Relaxed structures: Ti4VGa5

Films of Ti4VGa5 were cut with (110) or (101) faces. Each has the bulk's composition, and bare surfaces. Indices refer to the conventional cell of the ordered crystal (P4/mmm). On the tetragonal axes of the simpler crystal in which Ti and V aren't told apart, (110) is of the type {110} and (101) is of the type {501}. The in-plane lattice was held at the bulk's, and all atoms relaxed.

The (101) surface of Ti4VGa5 (P4/mmm), 8.1 Å film, spin-polarized, relaxed in r2SCAN (doubtful):
30
Lattice="20.0017 0 0 0 2.7567 0 0 0 20.6191" pbc="T T F"
Ti 11.808 0 6.613
Ga 1.48 1.378 6.634
Ga 5.663 1.378 7.073
Ti 15.666 0 7.16
Ga 9.614 1.378 7.433
V 19.574 0 7.793
Ti 3.475 0 8.003
Ga 13.56 1.378 8.1
Ti 7.527 0 8.535
Ga 17.482 1.378 8.632
Ti 11.41 0 9.254
Ga 1.343 1.378 9.281
Ga 5.332 1.378 9.683
Ti 15.285 0 9.817
V 19.24 0 10.31
Ga 9.239 1.378 10.31
Ti 3.193 0 10.802
Ga 13.147 1.378 10.936
Ga 17.136 1.378 11.338
Ti 7.068 0 11.365
Ga 0.997 1.378 11.987
Ti 10.952 0 12.084
Ga 4.919 1.378 12.519
Ti 15.004 0 12.616
V 18.906 0 12.827
Ga 8.864 1.378 13.186
Ti 2.813 0 13.459
Ga 12.816 1.378 13.546
Ti 6.671 0 14.007
Ga 16.999 1.378 13.985

The (101) surface of Ti4VGa5 (P4/mmm), 8.1 Å film, spin-polarized, relaxed in PBEsol:
30
Lattice="19.8495 0 0 0 2.7385 0 0 0 20.6191" pbc="T T F"
Ti 11.63 0 6.605
Ga 1.55 1.369 6.691
Ti 15.52 0 7.06
Ga 5.556 1.369 7.143
Ga 9.476 1.369 7.486
V 19.562 0 7.891
Ga 13.43 1.369 8.016
Ti 3.437 0 8.154
Ga 17.409 1.369 8.495
Ti 7.375 0 8.629
Ti 11.313 0 9.224
Ga 1.371 1.369 9.406
Ti 15.197 0 9.653
Ga 5.246 1.369 9.793
V 19.094 0 10.31
Ga 9.169 1.369 10.31
Ga 13.092 1.369 10.826
Ti 3.141 0 10.966
Ga 16.967 1.369 11.213
Ti 7.025 0 11.395
Ti 10.964 0 11.99
Ga 0.929 1.369 12.124
Ti 14.901 0 12.465
Ga 4.908 1.369 12.603
V 18.626 0 12.728
Ga 8.862 1.369 13.133
Ga 12.782 1.369 13.476
Ti 2.818 0 13.559
Ga 16.788 1.369 13.928
Ti 6.708 0 14.014
